Relaxed structures: HfSb2

In HfSb2, one Hf atom in 8 was replaced by Ti, Zr or Ta. All runs used one cell of 24 atoms, in which the atoms and the lattice relaxed.

HfSb2 (P4/nmm), relaxed in HSE12s:
{"group": "P4/nmm", "origin": 2, "cell": {"a": 4.1, "c": 8.56}, "sites": [["Hf", "2c", 0.25, 0.25, 0.2659], ["Sb", "2a", 0.25, 0.75, 0], ["Sb", "2c", 0.25, 0.25, 0.6147]]}

Ti substituting for Hf in HfSb2 (P4/nmm), 1 in 8, relaxed in r2SCAN:
{"group": "I4mm", "cell": {"a": 8.221, "c": 17.065}, "sites": [["Hf", "2a", 0, 0, 0.6324], ["Hf", "4b", 0, 0.5, 0.1329], ["Hf", "8c", 0.2493, 0.2493, 0.8672], ["Sb", "2a", 0, 0, 0.3051], ["Sb", "2a", 0, 0, 0.8078], ["Sb", "4b", 0, 0.5, 0.3085], ["Sb", "8c", 0.2475, 0.2475, 0.1914], ["Sb", "8d", 0, 0.2487, 0.0021], ["Sb", "8d", 0, 0.2502, 0.4993], ["Ti", "2a", 0, 0, 0.1318]]}

Ti substituting for Hf in HfSb2 (P4/nmm), 1 in 8, relaxed in PBEsol:
{"group": "I4mm", "cell": {"a": 8.149, "c": 16.872}, "sites": [["Hf", "2a", 0, 0, 0.632], ["Hf", "4b", 0, 0.5, 0.1325], ["Hf", "8c", 0.2491, 0.2491, 0.8677], ["Sb", "2a", 0, 0, 0.3054], ["Sb", "2a", 0, 0, 0.8084], ["Sb", "4b", 0, 0.5, 0.309], ["Sb", "8c", 0.2472, 0.2472, 0.1909], ["Sb", "8d", 0, 0.2487, 0.0023], ["Sb", "8d", 0, 0.2502, 0.4993], ["Ti", "2a", 0, 0, 0.1309]]}

Ti substituting for Hf in HfSb2 (P4/nmm), 1 in 8, relaxed in HSE06:
{"group": "I4mm", "cell": {"a": 8.187, "c": 17.024}, "sites": [["Hf", "2a", 0, 0, 0.6323], ["Hf", "4b", 0, 0.5, 0.133], ["Hf", "8c", 0.2491, 0.2491, 0.8671], ["Sb", "2a", 0, 0, 0.3036], ["Sb", "2a", 0, 0, 0.8067], ["Sb", "4b", 0, 0.5, 0.3074], ["Sb", "8c", 0.2465, 0.2465, 0.1924], ["Sb", "8d", 0, 0.2485, 0.0025], ["Sb", "8d", 0, 0.2502, 0.4992], ["Ti", "2a", 0, 0, 0.1321]]}

Zr substituting for Hf in HfSb2 (P4/nmm), 1 in 8, relaxed in r2SCAN:
{"group": "I4mm", "cell": {"a": 8.238, "c": 17.163}, "sites": [["Hf", "2a", 0, 0, 0.633], ["Hf", "4b", 0, 0.5, 0.1329], ["Hf", "8c", 0.2498, 0.2498, 0.3671], ["Sb", "2a", 0, 0, 0.3089], ["Sb", "2a", 0, 0, 0.8087], ["Sb", "4b", 0, 0.5, 0.3084], ["Sb", "8c", 0.249, 0.249, 0.6918], ["Sb", "8d", 0, 0.25, 0.5001], ["Sb", "8d", 0, 0.2503, 0.9996], ["Zr", "2a", 0, 0, 0.1323]]}

Zr substituting for Hf in HfSb2 (P4/nmm), 1 in 8, relaxed in PBEsol:
{"group": "I4mm", "cell": {"a": 8.164, "c": 16.968}, "sites": [["Hf", "2a", 0, 0, 0.6325], ["Hf", "4b", 0, 0.5, 0.1324], ["Hf", "8c", 0.2498, 0.2498, 0.3676], ["Sb", "2a", 0, 0, 0.3091], ["Sb", "2a", 0, 0, 0.8091], ["Sb", "4b", 0, 0.5, 0.3087], ["Sb", "8c", 0.2492, 0.2492, 0.6915], ["Sb", "8d", 0, 0.25, 0.5001], ["Sb", "8d", 0, 0.2502, 0.9997], ["Zr", "2a", 0, 0, 0.1318]]}

Zr substituting for Hf in HfSb2 (P4/nmm), 1 in 8, relaxed in HSE06:
{"group": "I4mm", "cell": {"a": 8.204, "c": 17.127}, "sites": [["Hf", "2a", 0, 0, 0.633], ["Hf", "4b", 0, 0.5, 0.1329], ["Hf", "8c", 0.2498, 0.2498, 0.3671], ["Sb", "2a", 0, 0, 0.3076], ["Sb", "2a", 0, 0, 0.8078], ["Sb", "4b", 0, 0.5, 0.3075], ["Sb", "8c", 0.2495, 0.2495, 0.6927], ["Sb", "8d", 0, 0.25, 0.5], ["Sb", "8d", 0, 0.2502, 0.9998], ["Zr", "2a", 0, 0, 0.1321]]}

Ta substituting for Hf in HfSb2 (P4/nmm), 1 in 8, relaxed in r2SCAN:
{"group": "I4mm", "cell": {"a": 8.223, "c": 17.043}, "sites": [["Hf", "2a", 0, 0, 0.6316], ["Hf", "4b", 0, 0.5, 0.1328], ["Hf", "8c", 0.2491, 0.2491, 0.8672], ["Sb", "2a", 0, 0, 0.3057], ["Sb", "2a", 0, 0, 0.8075], ["Sb", "4b", 0, 0.5, 0.3089], ["Sb", "8c", 0.2458, 0.2458, 0.1916], ["Sb", "8d", 0, 0.2493, 0.002], ["Sb", "8d", 0, 0.2498, 0.4994], ["Ta", "2a", 0, 0, 0.1311]]}

Ta substituting for Hf in HfSb2 (P4/nmm), 1 in 8, relaxed in PBEsol:
{"group": "I4mm", "cell": {"a": 8.154, "c": 16.851}, "sites": [["Hf", "2a", 0, 0, 0.6315], ["Hf", "4b", 0, 0.5, 0.1323], ["Hf", "8c", 0.2488, 0.2488, 0.8677], ["Sb", "2a", 0, 0, 0.3062], ["Sb", "2a", 0, 0, 0.8081], ["Sb", "4b", 0, 0.5, 0.3093], ["Sb", "8c", 0.2459, 0.2459, 0.1911], ["Sb", "8d", 0, 0.2493, 0.0019], ["Sb", "8d", 0, 0.2497, 0.4994], ["Ta", "2a", 0, 0, 0.1308]]}

Ta substituting for Hf in HfSb2 (P4/nmm), 1 in 8, relaxed in HSE06:
{"group": "I4mm", "cell": {"a": 8.187, "c": 17.011}, "sites": [["Hf", "2a", 0, 0, 0.6316], ["Hf", "4b", 0, 0.5, 0.1328], ["Hf", "8c", 0.2491, 0.2491, 0.8672], ["Sb", "2a", 0, 0, 0.3049], ["Sb", "2a", 0, 0, 0.8069], ["Sb", "4b", 0, 0.5, 0.3082], ["Sb", "8c", 0.2453, 0.2453, 0.1921], ["Sb", "8d", 0, 0.2493, 0.0021], ["Sb", "8d", 0, 0.2498, 0.4995], ["Ta", "2a", 0, 0, 0.131]]}

Ta substituting for Hf in HfSb2 (P4/nmm), 1 in 8, relaxed in HSE12s:
{"group": "I4mm", "cell": {"a": 8.184, "c": 17.017}, "sites": [["Hf", "2a", 0, 0, 0.6316], ["Hf", "4b", 0, 0.5, 0.1328], ["Hf", "8c", 0.2491, 0.2491, 0.8672], ["Sb", "2a", 0, 0, 0.3048], ["Sb", "2a", 0, 0, 0.8069], ["Sb", "4b", 0, 0.5, 0.3082], ["Sb", "8c", 0.2451, 0.2451, 0.1921], ["Sb", "8d", 0, 0.2492, 0.0021], ["Sb", "8d", 0, 0.2498, 0.4995], ["Ta", "2a", 0, 0, 0.131]]}
